Relaxed structures: CaLaAsSe

Films of CaLaAsSe with (11-20) faces were cut to different thicknesses. Each has the bulk's composition, and bare surfaces. The in-plane lattice was held at the bulk's, and all atoms relaxed.

The (11-20) surface of CaLaAsSe (R3m), 6.4 Å film, relaxed in HSE06:
12
Lattice="7.4129 0.0104 0 -2.5378 7.0552 0 0 0 17.282" pbc="T T F"
As 3.617 5.335 6.425
Se 1.239 1.767 6.541
La 3.903 0.012 6.562
Ca -1.238 3.545 6.714
Ca 0.012 0.022 8.641
As 4.968 1.738 8.641
La 2.558 3.572 8.641
Se 0.015 5.381 8.641
Ca -1.238 3.545 10.568
La 3.903 0.012 10.72
Se 1.239 1.767 10.741
As 3.617 5.335 10.857

The (11-20) surface of CaLaAsSe (R3m), 6.4 Å film, relaxed in PBEsol:
12
Lattice="7.3041 0 0 -2.5103 6.9789 0 0 0 17.282" pbc="T T F"
As 3.556 5.258 6.449
La 3.816 0.04 6.563
Se 1.226 1.716 6.563
Ca -1.22 3.52 6.732
Ca 0.016 0 8.641
As 4.908 1.709 8.641
La 2.517 3.531 8.641
Se 0.021 5.329 8.641
Ca -1.22 3.52 10.55
La 3.816 0.04 10.719
Se 1.226 1.716 10.719
As 3.556 5.258 10.833

The (11-20) surface of CaLaAsSe (R3m), 6.4 Å film, relaxed in r2SCAN:
12
Lattice="7.4179 0.0096 0 -2.5402 7.062 0 0 0 17.282" pbc="T T F"
As 3.629 5.335 6.439
La 3.903 0.019 6.547
Se 1.236 1.762 6.541
Ca -1.246 3.557 6.721
Ca 0.015 0.016 8.641
As 4.978 1.737 8.641
La 2.557 3.571 8.641
Se 0.011 5.386 8.641
Ca -1.246 3.557 10.561
La 3.903 0.019 10.735
Se 1.236 1.762 10.741
As 3.629 5.335 10.843

The (11-20) surface of CaLaAsSe (R3m), 8.6 Å film, relaxed in HSE06:
16
Lattice="7.4129 0.0104 0 -2.5378 7.0552 0 0 0 19.423" pbc="T T F"
As 3.641 5.348 6.409
Se 1.259 1.752 6.54
La 3.857 0.02 6.636
Ca -1.252 3.553 6.751
La 2.586 3.587 8.457
Ca 4.871 7.059 8.497
As 4.971 1.753 8.618
Se 0.003 5.347 8.61
Se 1.272 1.82 10.813
As 3.702 5.28 10.805
Ca 6.14 3.531 10.926
La 3.855 0.06 10.966
Ca 0.017 0.026 12.672
La 2.588 3.548 12.787
Se -0.009 5.28 12.883
As 4.91 1.821 13.014

The (11-20) surface of CaLaAsSe (R3m), 8.6 Å film, relaxed in PBEsol:
16
Lattice="7.3041 0 0 -2.5103 6.9789 0 0 0 19.423" pbc="T T F"
As 3.589 5.289 6.461
La 3.781 0.021 6.642
Se 1.237 1.723 6.572
Ca -1.234 3.516 6.773
La 2.536 3.539 8.494
Ca -2.504 6.973 8.537
As 4.901 1.721 8.629
Se -0.004 5.289 8.634
Se 1.251 1.799 10.789
As 3.645 5.21 10.794
La 3.791 0.049 10.929
Ca -1.249 3.483 10.886
Ca 0.022 0.027 12.65
La 2.525 3.511 12.781
Se -0.018 5.213 12.851
As 4.844 1.799 12.962

The (11-20) surface of CaLaAsSe (R3m), 8.6 Å film, relaxed in r2SCAN:
16
Lattice="7.4179 0.0096 0 -2.5402 7.062 0 0 0 19.423" pbc="T T F"
As 3.655 5.352 6.425
Se 1.252 1.757 6.542
La 3.858 0.02 6.614
Ca -1.253 3.559 6.754
La 2.586 3.587 8.466
Ca 4.876 7.066 8.503
As 4.977 1.75 8.607
Se -0.004 5.353 8.609
Se 1.266 1.822 10.814
As 3.707 5.281 10.816
Ca 6.147 3.535 10.92
La 3.856 0.056 10.957
Ca 0.017 0.028 12.669
La 2.588 3.551 12.809
Se -0.018 5.288 12.881
As 4.925 1.821 12.997

The (11-20) surface of CaLaAsSe (R3m), 10.7 Å film, relaxed in HSE06:
20
Lattice="7.4129 0.0104 0 -2.5378 7.0552 0 0 0 21.564" pbc="T T F"
As 3.619 5.347 6.398
Se 1.26 1.75 6.525
La 3.865 0.016 6.581
Ca -1.252 3.56 6.708
Ca 0.004 0.003 8.547
La 2.573 3.585 8.521
As 4.975 1.759 8.587
Se -0.001 5.347 8.606
La 3.897 0.055 10.782
Se 1.246 1.78 10.782
Ca 6.141 3.522 10.782
As 3.701 5.303 10.782
Ca 0.004 0.003 13.017
As 4.975 1.759 12.977
La 2.573 3.585 13.043
Se -0.001 5.347 12.958
Ca -1.252 3.56 14.856
La 3.865 0.016 14.983
Se 1.26 1.75 15.039
As 3.619 5.347 15.166

The (11-20) surface of CaLaAsSe (R3m), 10.7 Å film, relaxed in PBEsol:
20
Lattice="7.3041 0 0 -2.5103 6.9789 0 0 0 21.564" pbc="T T F"
As 3.565 5.282 6.456
La 3.784 0.025 6.604
Se 1.241 1.72 6.567
Ca -1.235 3.525 6.741
As 4.908 1.73 8.61
La 2.525 3.538 8.561
Se -0.009 5.286 8.634
Ca -2.499 6.977 8.582
La 3.825 0.051 10.782
Se 1.223 1.755 10.782
Ca -1.246 3.479 10.782
As 3.646 5.236 10.782
Se -0.009 5.286 12.93
As 4.908 1.73 12.954
La 2.525 3.538 13.003
Ca -2.499 6.977 12.982
Ca -1.235 3.525 14.823
La 3.784 0.025 14.96
Se 1.241 1.72 14.997
As 3.565 5.282 15.108

The (11-20) surface of CaLaAsSe (R3m), 10.7 Å film, relaxed in r2SCAN:
20
Lattice="7.4179 0.0096 0 -2.5402 7.062 0 0 0 21.564" pbc="T T F"
As 3.633 5.351 6.411
Se 1.255 1.753 6.525
La 3.866 0.019 6.562
Ca -1.255 3.567 6.712
Ca 0.007 0.002 8.549
La 2.573 3.585 8.523
As 4.983 1.758 8.581
Se -0.008 5.35 8.606
La 3.898 0.055 10.782
Se 1.24 1.778 10.782
Ca 6.144 3.526 10.782
As 3.706 5.308 10.782
Ca 0.007 0.002 13.015
As 4.983 1.758 12.983
La 2.573 3.585 13.041
Se -0.008 5.35 12.958
Ca -1.255 3.567 14.852
La 3.866 0.019 15.002
Se 1.255 1.753 15.039
As 3.633 5.351 15.153

The (11-20) surface of CaLaAsSe (R3m), 12.8 Å film, relaxed in HSE06:
24
Lattice="7.4129 0.0104 0 -2.5378 7.0552 0 0 0 23.705" pbc="T T F"
As 3.628 5.35 6.389
Se 1.256 1.752 6.519
La 3.858 0.018 6.593
Ca -1.257 3.556 6.712
Ca 7.41 0.013 8.514
La 2.578 3.588 8.471
As 4.968 1.757 8.586
Se 0.001 5.345 8.59
Se 1.251 1.778 10.792
Ca -1.265 3.517 10.827
As 3.709 5.312 10.759
La 3.87 0.057 10.853
As 4.978 1.785 12.946
La 2.601 3.584 12.852
Se -0.018 5.305 12.913
Ca -2.534 7.045 12.878
Se 1.269 1.817 15.115
As 3.699 5.284 15.119
La 3.847 0.06 15.234
Ca 6.142 3.541 15.191
Ca 0.012 0.029 16.993
La 2.589 3.546 17.112
Se -0.013 5.279 17.186
As 4.897 1.822 17.316

The (11-20) surface of CaLaAsSe (R3m), 12.8 Å film, relaxed in PBEsol:
24
Lattice="7.3041 0 0 -2.5103 6.9789 0 0 0 23.705" pbc="T T F"
As 3.575 5.288 6.463
La 3.779 0.023 6.626
Se 1.237 1.725 6.573
Ca -1.24 3.519 6.758
La 2.529 3.54 8.531
Ca 0.007 0.002 8.567
As 4.898 1.725 8.622
Se -0.008 5.285 8.633
Se 1.226 1.753 10.795
Ca -1.242 3.483 10.827
As 3.655 5.249 10.775
La 3.802 0.046 10.854
As 4.91 1.759 12.93
La 2.547 3.535 12.851
Se -0.029 5.242 12.91
Ca -2.497 6.972 12.878
Se 1.247 1.795 15.072
Ca -1.248 3.492 15.138
As 3.643 5.215 15.083
La 3.784 0.051 15.174
Ca 0.016 0.029 16.947
La 2.524 3.512 17.079
Se -0.019 5.215 17.132
As 4.83 1.798 17.242

The (11-20) surface of CaLaAsSe (R3m), 12.8 Å film, relaxed in r2SCAN:
24
Lattice="7.4179 0.0096 0 -2.5402 7.062 0 0 0 23.705" pbc="T T F"
As 3.642 5.354 6.402
Se 1.251 1.756 6.518
La 3.86 0.02 6.57
Ca -1.258 3.563 6.714
Ca 0.001 0.003 8.517
La 2.578 3.588 8.476
As 4.975 1.755 8.576
Se -0.007 5.349 8.587
La 3.871 0.055 10.845
Se 1.244 1.776 10.791
Ca -1.266 3.521 10.824
As 3.715 5.318 10.763
As 4.985 1.787 12.942
La 2.601 3.586 12.86
Se -0.026 5.307 12.914
Ca -2.536 7.052 12.881
Se 1.263 1.818 15.117
As 3.705 5.286 15.129
La 3.848 0.057 15.229
Ca -1.269 3.534 15.188
Ca 0.012 0.032 16.991
La 2.59 3.551 17.135
Se -0.02 5.287 17.187
As 4.912 1.823 17.303
